Relaxed structures: GeSi2N4

One point defect at a time was put into GeSi2N4: N vacancy (site 1 of 4); N vacancy (site 2 of 4); Si-on-Ge antisite. The perfect cell has 28 atoms. Its lattice was held, and the atoms relaxed.

A neutral N vacancy (site 1 of 4) in GeSi2N4 (Cc), 28-atom cell, spin-polarized, relaxed in PBEsol (VASP):
27
Lattice="6.5376 0 -0.0058 0.0041 -4.6661 -4.6583 0.0041 4.6661 -4.6583" pbc="T T T"
Ge 1.628 1.713 -7.598
N 1.79 -0.102 -7.207
N 4.611 0.3 -7.082
N 6.39 -1.982 -6.972
N 3.421 -2.323 -6.689
N 0.149 2.299 -6.648
Si 3.261 -0.613 -6.405
Si 5.616 1.12 -5.907
Si 2.431 -3.474 -5.824
Ge 0.062 -1.385 -5.176
Ge 3.257 2.929 -5.24
N 1.45 -2.622 -4.714
N 3.137 -0.281 -4.666
N 4.748 2.004 -4.695
N 6.342 4.367 -4.66
N 5.12 -2.318 -4.369
N 1.76 2.232 -4.336
Si 4.927 -4.038 -4.125
Si 1.703 0.49 -4
Si 4.122 -1.195 -3.522
Si 0.79 3.456 -3.5
Ge 4.94 1.736 -2.879
N 5.191 -0.09 -2.67
N 3.102 -2.014 -2.381
N 1.441 0.247 -2.283
Si 0.016 -0.631 -1.713
N 3.483 0.087 -0.311

A neutral N vacancy (site 2 of 4) in GeSi2N4 (Cc), 28-atom cell, spin-polarized, relaxed in PBEsol (VASP):
27
Lattice="6.5376 0 -0.0058 0.0041 -4.6661 -4.6583 0.0041 4.6661 -4.6583" pbc="T T T"
N 1.834 -0.064 -7.264
N 6.358 -1.998 -7.058
N 4.689 0.278 -6.987
N 3.415 -2.293 -6.657
N 0.152 2.348 -6.569
Si 3.255 -0.571 -6.398
Si 5.72 1.124 -5.817
Ge 3.26 2.96 -5.268
Ge 0.239 -1.85 -5.24
N 0.233 0.026 -4.93
N 3.036 -0.342 -4.652
N 4.715 2 -4.699
N 6.363 4.462 -4.652
N 5.156 -2.348 -4.364
N 1.806 2.313 -4.328
Si 4.896 -4.034 -4.052
Si 1.627 0.585 -4.066
Si 4.133 -1.189 -3.531
Si 0.82 3.505 -3.508
Ge 1.579 -2.893 -2.979
Ge 4.898 1.725 -2.902
N 5.108 -0.082 -2.594
N 3.119 -2.019 -2.403
N 1.41 0.253 -2.331
Si 6.517 -0.603 -1.717
Si 2.393 1.205 -1.239
N 3.428 0.147 -0.284

A neutral Si-on-Ge antisite in GeSi2N4 (Cc), 28-atom cell, relaxed in PBEsol (VASP):
28
Lattice="6.5376 0 -0.0058 0.0041 -4.6661 -4.6583 0.0041 4.6661 -4.6583" pbc="T T T"
Si 4.911 0.581 -8.726
Si 0.829 -1.146 -8.158
Si 1.641 1.721 -7.581
N 1.848 -0.001 -7.282
N 6.388 -2.012 -7.026
N 4.711 0.281 -6.988
N 3.421 -2.294 -6.667
N 0.236 2.323 -6.71
Si 3.266 -0.563 -6.393
Si 5.753 1.167 -5.86
Si 2.45 -3.483 -5.817
Ge 3.264 2.933 -5.276
Ge 0.012 -1.728 -5.217
N 0.227 0.084 -4.926
N 3.056 -0.268 -4.654
N 4.753 2.017 -4.73
N 6.333 4.375 -4.667
N 1.476 -2.67 -4.63
N 5.056 -2.363 -4.341
N 1.8 2.328 -4.325
Si 1.638 0.607 -4.04
Si 4.06 -1.189 -3.519
Ge 4.905 1.718 -2.923
N 5.112 -0.109 -2.616
N 3.035 -2.055 -2.413
N 1.429 0.29 -2.306
Si 0.012 -0.617 -1.735
N 3.488 0.073 -0.298
